Relaxed structures: ZnTiN2

One point defect at a time was put into ZnTiN2: Zn-on-N antisite; Zn-on-Ti antisite; Zn vacancy. The perfect cell has 40 atoms. Its lattice was held, and the atoms relaxed.

ZnTiN2 (I-42d), relaxed in r2SCAN+D3(BJ)-ATM:
{"group": "I-42d", "cell": {"a": 4.564, "c": 9.117}, "sites": [["N", "8d", 0.2279, 0.25, 0.625], ["Ti", "4b", 0, 0, 0.5], ["Zn", "4a", 0, 0, 0]]}

A neutral Zn-on-N antisite in ZnTiN2 (I-42d), 40-atom cell, relaxed in r2SCAN:
40
Lattice="2.2881 6.8642 4.5664 -6.8642 2.2881 4.5664 6.8642 -2.2881 4.5664" pbc="T T T"
Ti 2.192 0.102 2.361
N 3.355 -1.022 3.392
N -1.072 3.457 3.426
Zn 0.696 1.718 3.99
Ti 4.541 0.004 4.497
Zn -2.316 2.297 4.587
Ti 0.037 4.547 4.562
Zn 2.778 2.434 4.658
N 5.582 -1.182 5.572
N 1.096 3.306 5.622
N -1.091 1.129 5.73
N -3.567 3.422 5.736
N -1.033 5.702 5.658
N 3.542 5.78 5.749
N 3.624 1.101 5.789
Zn 6.748 0.115 6.473
Zn 2.291 -0.035 6.829
Ti 0.021 2.242 6.831
Zn 2.339 4.54 6.814
Zn -2.262 4.562 6.796
Ti -0.002 6.864 6.792
Ti 4.646 2.283 6.882
N -1.147 3.304 7.937
N 1.094 5.723 7.853
N 1.155 1.212 7.967
N 3.455 3.304 7.976
N 8.029 3.29 8.003
N -3.232 5.918 7.974
N -1.08 7.929 7.977
Ti 2.298 2.262 9.098
Zn -0.072 4.565 9.051
Zn 4.561 4.57 9.127
Zn -4.545 9.119 9.106
Ti -2.205 6.952 9.182
Ti 1.94 6.486 9.398
N 1.265 3.48 10.143
N 3.345 5.624 10.348
N -1.215 5.722 10.287
Ti 2.29 4.484 11.452
Zn -0.031 6.84 11.494

A neutral Zn-on-N antisite in ZnTiN2 (I-42d), 40-atom cell, relaxed in PBEsol:
40
Lattice="2.2758 6.8274 4.5533 -6.8274 2.2758 4.5533 6.8274 -2.2758 4.5533" pbc="T T T"
Ti 2.146 0.093 2.38
N 3.345 -1.023 3.355
N -1.04 3.414 3.428
Zn 0.58 1.829 4.034
Ti 4.513 -0.004 4.478
Zn -2.332 2.294 4.585
Ti 0.036 4.546 4.56
Zn 2.754 2.416 4.654
N 5.554 -1.182 5.558
N 1.097 3.297 5.615
N -1.034 1.131 5.651
N -3.563 3.395 5.745
N -1.039 5.679 5.653
N 3.516 5.748 5.741
N 3.595 1.084 5.77
Zn 6.712 0.118 6.42
Zn 2.281 -0.041 6.816
Ti 0.022 2.237 6.821
Zn -2.262 4.538 6.78
Zn 2.343 4.496 6.795
Ti -0.002 6.828 6.78
Ti 4.636 2.252 6.862
N 1.096 5.672 7.822
N 1.152 1.2 7.946
N -1.144 3.291 7.915
N 3.451 3.273 7.953
N 7.985 3.29 7.979
N -3.227 5.876 7.954
N -1.078 7.884 7.962
Zn -0.078 4.545 9.028
Ti 2.294 2.242 9.077
Zn 4.549 4.54 9.086
Zn -4.516 9.07 9.079
Ti -2.2 6.906 9.163
Ti 1.968 6.425 9.336
N 1.26 3.466 10.11
N 3.351 5.587 10.309
N -1.201 5.689 10.261
Ti 2.274 4.465 11.418
Zn -0.002 6.808 11.43

A neutral Zn-on-N antisite in ZnTiN2 (I-42d), 40-atom cell, relaxed in r2SCAN+D3(BJ)-ATM:
40
Lattice="2.2821 6.8462 4.5584 -6.8462 2.2821 4.5584 6.8462 -2.2821 4.5584" pbc="T T T"
Ti 2.176 0.105 2.365
N 3.345 -1.02 3.382
N -1.066 3.443 3.421
Zn 0.68 1.724 3.991
Ti 4.528 0.003 4.488
Zn -2.314 2.295 4.582
Zn 2.769 2.427 4.65
Ti 0.037 4.538 4.555
N 5.569 -1.181 5.562
N 1.098 3.298 5.612
N -1.034 5.687 5.647
N -1.082 1.127 5.711
N -3.561 3.412 5.731
N 3.529 5.766 5.741
N 3.612 1.096 5.78
Zn 6.734 0.112 6.461
Zn 2.286 -0.036 6.818
Ti 0.022 2.236 6.819
Zn 2.335 4.524 6.8
Zn -2.258 4.55 6.784
Ti -0.002 6.846 6.781
Ti 4.637 2.275 6.87
N 1.091 5.702 7.836
N -1.145 3.297 7.921
N 1.152 1.206 7.953
N 3.448 3.295 7.962
N 8.008 3.286 7.987
N -3.221 5.901 7.96
N -1.076 7.91 7.964
Zn -0.075 4.554 9.034
Ti 2.292 2.255 9.083
Zn 4.551 4.558 9.109
Zn -4.532 9.095 9.089
Ti -2.198 6.935 9.169
Ti 1.94 6.462 9.376
N 1.259 3.475 10.122
N 3.341 5.607 10.33
N -1.207 5.708 10.269
Ti 2.284 4.471 11.433
Zn -0.027 6.826 11.471

A neutral Zn-on-Ti antisite in ZnTiN2 (I-42d), 40-atom cell, spin-polarized, relaxed in r2SCAN:
{"group": "I-4", "cell": {"a": 10.233, "c": 9.133}, "sites": [["N", "8g", 0.0409, 0.1452, 0.8748], ["N", "8g", 0.0468, 0.659, 0.6266], ["N", "8g", 0.0548, 0.6462, 0.1179], ["N", "8g", 0.0586, 0.1546, 0.3744], ["N", "8g", 0.2423, 0.7453, 0.8749], ["Ti", "2a", 0, 0, 0], ["Ti", "8g", 0.0992, 0.3005, 0.5005], ["Ti", "8g", 0.101, 0.8003, 0.7503], ["Zn", "2b", 0, 0, 0.5], ["Zn", "2c", 0, 0.5, 0.25], ["Zn", "2d", 0, 0.5, 0.75], ["Zn", "8g", 0.0993, 0.7979, 0.2484], ["Zn", "8g", 0.1008, 0.2999, 0.9998]]}

A neutral Zn-on-Ti antisite in ZnTiN2 (I-42d), 40-atom cell, spin-polarized, relaxed in PBEsol:
{"group": "I-4", "cell": {"a": 10.178, "c": 9.107}, "sites": [["N", "8g", 0.0403, 0.1456, 0.8748], ["N", "8g", 0.0472, 0.6581, 0.626], ["N", "8g", 0.0551, 0.6469, 0.1188], ["N", "8g", 0.058, 0.1542, 0.3745], ["N", "8g", 0.2429, 0.7454, 0.8748], ["Ti", "2a", 0, 0, 0], ["Ti", "8g", 0.0994, 0.3008, 0.5], ["Ti", "8g", 0.1013, 0.7999, 0.7498], ["Zn", "2b", 0, 0, 0.5], ["Zn", "2c", 0, 0.5, 0.25], ["Zn", "2d", 0, 0.5, 0.75], ["Zn", "8g", 0.0995, 0.7988, 0.2479], ["Zn", "8g", 0.1004, 0.2995, 0.0004]]}

A neutral Zn-on-Ti antisite in ZnTiN2 (I-42d), 40-atom cell, spin-polarized, relaxed in r2SCAN+D3(BJ)-ATM:
{"group": "I-4", "cell": {"a": 10.206, "c": 9.117}, "sites": [["N", "8g", 0.0417, 0.145, 0.8745], ["N", "8g", 0.0469, 0.659, 0.627], ["N", "8g", 0.0542, 0.6457, 0.1177], ["N", "8g", 0.0583, 0.1547, 0.3746], ["N", "8g", 0.2423, 0.7456, 0.875], ["Ti", "2a", 0, 0, 0], ["Ti", "8g", 0.0992, 0.3007, 0.5009], ["Ti", "8g", 0.1008, 0.8007, 0.7504], ["Zn", "2b", 0, 0, 0.5], ["Zn", "2c", 0, 0.5, 0.25], ["Zn", "2d", 0, 0.5, 0.75], ["Zn", "8g", 0.0991, 0.7975, 0.2489], ["Zn", "8g", 0.1009, 0.2999, 0.9992]]}

A neutral Zn vacancy in ZnTiN2 (I-42d), 40-atom cell, spin-polarized, relaxed in r2SCAN:
{"group": "I-4", "cell": {"a": 10.233, "c": 9.133}, "sites": [["N", "8g", 0.0424, 0.1454, 0.376], ["N", "8g", 0.05, 0.6706, 0.1141], ["N", "8g", 0.0547, 0.6409, 0.6255], ["N", "8g", 0.0577, 0.1539, 0.8724], ["N", "8g", 0.2414, 0.7458, 0.375], ["Ti", "2b", 0, 0, 0.5], ["Ti", "2d", 0, 0.5, 0.75], ["Ti", "8g", 0.0992, 0.8006, 0.251], ["Ti", "8g", 0.1008, 0.2987, 0.9985], ["Zn", "2a", 0, 0, 0], ["Zn", "8g", 0.0982, 0.3009, 0.4989], ["Zn", "8g", 0.1008, 0.7994, 0.7496]]}

A neutral Zn vacancy in ZnTiN2 (I-42d), 40-atom cell, spin-polarized, relaxed in PBEsol:
{"group": "I-4", "cell": {"a": 10.178, "c": 9.107}, "sites": [["N", "8g", 0.0436, 0.1457, 0.3763], ["N", "8g", 0.0494, 0.6707, 0.1144], ["N", "8g", 0.054, 0.6412, 0.6251], ["N", "8g", 0.057, 0.1536, 0.8726], ["N", "8g", 0.2417, 0.7459, 0.374], ["Ti", "2b", 0, 0, 0.5], ["Ti", "2d", 0, 0.5, 0.75], ["Ti", "8g", 0.0987, 0.8003, 0.2504], ["Ti", "8g", 0.1003, 0.2987, 0.9991], ["Zn", "2a", 0, 0, 0], ["Zn", "8g", 0.0994, 0.3015, 0.4987], ["Zn", "8g", 0.1006, 0.7991, 0.7494]]}

A neutral Zn vacancy in ZnTiN2 (I-42d), 40-atom cell, spin-polarized, relaxed in r2SCAN+D3(BJ)-ATM:
{"group": "I-4", "cell": {"a": 10.206, "c": 9.117}, "sites": [["N", "8g", 0.0426, 0.1454, 0.3759], ["N", "8g", 0.0498, 0.6697, 0.1148], ["N", "8g", 0.0546, 0.6411, 0.6255], ["N", "8g", 0.0577, 0.1538, 0.8726], ["N", "8g", 0.2417, 0.7461, 0.3751], ["Ti", "2b", 0, 0, 0.5], ["Ti", "2d", 0, 0.5, 0.75], ["Ti", "8g", 0.0992, 0.8005, 0.251], ["Ti", "8g", 0.1008, 0.2988, 0.9987], ["Zn", "2a", 0, 0, 0], ["Zn", "8g", 0.0982, 0.301, 0.4987], ["Zn", "8g", 0.1007, 0.7994, 0.7498]]}
